Relaxed structures: Ti6InSn

In Ti6InSn, every In atom was replaced by Al, Ga or Cd. Each began in the structure of Ti6InSn, and the atoms and the lattice relaxed within its symmetry.

Ti6InSn (Pmm2), relaxed in r2SCAN (VASP):
{"group": "Pmm2", "cell": {"a": 4.779, "b": 5.706, "c": 5.268}, "sites": [["In", "1b", 0, 0.5, 0.8428], ["Sn", "1c", 0.5, 0, 0.1559], ["Ti", "1a", 0, 0, 0.8518], ["Ti", "1d", 0.5, 0.5, 0.1512], ["Ti", "2g", 0, 0.247, 0.3566], ["Ti", "2h", 0.5, 0.2502, 0.6425]]}

Ti6InSn (Pmm2), relaxed in PBEsol (VASP):
{"group": "Pmm2", "cell": {"a": 4.727, "b": 5.647, "c": 5.218}, "sites": [["In", "1b", 0, 0.5, 0.8435], ["Sn", "1c", 0.5, 0, 0.1552], ["Ti", "1a", 0, 0, 0.8492], ["Ti", "1d", 0.5, 0.5, 0.1542], ["Ti", "2g", 0, 0.2478, 0.3563], ["Ti", "2h", 0.5, 0.2496, 0.6426]]}

Ti6AlSn (Pmm2), relaxed in PBEsol (VASP):
{"group": "Pmm2", "cell": {"a": 4.663, "b": 5.576, "c": 5.17}, "sites": [["Al", "1b", 0, 0.5, 0.8381], ["Sn", "1c", 0.5, 0, 0.1609], ["Ti", "1a", 0, 0, 0.8523], ["Ti", "1d", 0.5, 0.5, 0.1384], ["Ti", "2g", 0, 0.2532, 0.3557], ["Ti", "2h", 0.5, 0.2563, 0.6495]]}

Ti6GaSn (Pmm2), relaxed in PBEsol (VASP):
{"group": "Pmm2", "cell": {"a": 4.65, "b": 5.54, "c": 5.155}, "sites": [["Ga", "1b", 0, 0.5, 0.8378], ["Sn", "1c", 0.5, 0, 0.1617], ["Ti", "1a", 0, 0, 0.8528], ["Ti", "1d", 0.5, 0.5, 0.135], ["Ti", "2g", 0, 0.2542, 0.3569], ["Ti", "2h", 0.5, 0.2574, 0.6494]]}

Ti6CdSn (Pmm2), relaxed in PBEsol (VASP):
{"group": "Pmm2", "cell": {"a": 4.729, "b": 5.63, "c": 5.2}, "sites": [["Cd", "1b", 0, 0.5, 0.8449], ["Sn", "1c", 0.5, 0, 0.1534], ["Ti", "1a", 0, 0, 0.8479], ["Ti", "1d", 0.5, 0.5, 0.156], ["Ti", "2g", 0, 0.2482, 0.3566], ["Ti", "2h", 0.5, 0.2502, 0.6422]]}

Ti6CdSn (Pmm2), held on the lattice of Ti6InSn, relaxed in r2SCAN (VASP):
{"group": "Pmm2", "cell": {"a": 4.779, "b": 5.706, "c": 5.27}, "sites": [["Cd", "1b", 0, 0.5, 0.8446], ["Sn", "1c", 0.5, 0, 0.154], ["Ti", "1a", 0, 0, 0.8505], ["Ti", "1d", 0.5, 0.5, 0.1525], ["Ti", "2g", 0, 0.2474, 0.3574], ["Ti", "2h", 0.5, 0.2512, 0.6418]]}

Ti6CdSn (Pmm2), held on the lattice of Ti6InSn, relaxed in PBEsol (VASP):
{"group": "Pmm2", "cell": {"a": 4.727, "b": 5.648, "c": 5.218}, "sites": [["Cd", "1b", 0, 0.5, 0.845], ["Sn", "1c", 0.5, 0, 0.1533], ["Ti", "1a", 0, 0, 0.8474], ["Ti", "1d", 0.5, 0.5, 0.1567], ["Ti", "2g", 0, 0.2483, 0.357], ["Ti", "2h", 0.5, 0.2501, 0.6418]]}
